Trigonal LaYAuCuO4 from first principles

LaYAuCuO4 was modelled from La2AuCuO4 (P-6m2; itself made from ScAuO2 by substitution) by making a 1 + 1 superlattice of La and Y (0001) planes.

The geometry is from PBEsol (our DFT code, 420 eV cutoff) under symmetry constraints. Single-point runs followed with the hybrid HSE06 (VASP). Values from the machine-learned potential SevenNet-l3i5 and r2SCAN (our DFT code) follow a separate relaxation.

Computing times, on virtual CPUs of a shared Intel Xeon (Granite Rapids) server
Method | k-points | One run
PBEsol (our DFT code) | 7×7×2 | 35 s on 1 CPU
r2SCAN (our DFT code) | 7×7×2 | 2.4 min on 1 CPU
HSE06 (VASP) | 4×4×1 | not given
SevenNet-l3i5 | n/a | under 1 s on 1 CPU
One run is the wall time to compute the 8-atom cell from scratch, at fixed geometry with those k-points, plus any analysis of its bands, orbitals and charges, which differs between methods.

The crystal is trigonal, P3m1 (No. 156), with a = 3.688 Å, c = 11.544 Å. Its sites are O 1c (2/3, 1/3, 0.1660), 1b (1/3, 2/3, 0.6619), 1c (2/3, 1/3, 0.8205), 1b (1/3, 2/3, 0.3514); Cu 1b (1/3, 2/3, 0.5066); Y 1a (0, 0, 0.7430); La 1a (0, 0, 0.2573); Au 1c (2/3, 1/3, 0.9933). La has 6 O at 2.38 to 2.39 Å; Y has 6 O at 2.31 to 2.33 Å.

At 0 K, PBEsol finds no imaginary vibration at the zone centre.

Property | PBEsol | HSE06 | SevenNet-l3i5 | r2SCAN
Band gap (eV) | 2.39 | 3.75 | n/a | 2.78
Formation energy (eV/atom) | −2.264 | n/a | −2.269 | −2.450
Volume per atom (Å³) | 16.99 | n/a | 17.73 | 17.36
Bulk modulus (GPa) | 116 | n/a | 107 | n/a
Harmonic-mean electron mass (m_e) | 0.555 | n/a | n/a | 0.585
Shear modulus (GPa) | 24 | n/a | 21 | n/a

In PBEsol the gap is indirect; the valence edge is mainly Cu d and O p.